Relaxed structures: TiC

In TiC, a fraction x of the Ti atoms was replaced by Hf. Every composition used one cell of 8 atoms with 4 of these sites, and the atoms and the lattice relaxed.

HfTi3C4 (Pm-3m), relaxed in PBE (ABINIT):
{"group": "Pm-3m", "cell": {"a": 4.431}, "sites": [["C", "1b", 0.5, 0.5, 0.5], ["C", "3d", 0, 0, 0.5], ["Hf", "1a", 0, 0, 0], ["Ti", "3c", 0, 0.5, 0.5]]}

Hf3TiC4 (Pm-3m), relaxed in PBE (ABINIT):
{"group": "Pm-3m", "cell": {"a": 4.587}, "sites": [["C", "1a", 0, 0, 0], ["C", "3c", 0, 0.5, 0.5], ["Hf", "3d", 0, 0, 0.5], ["Ti", "1b", 0.5, 0.5, 0.5]]}
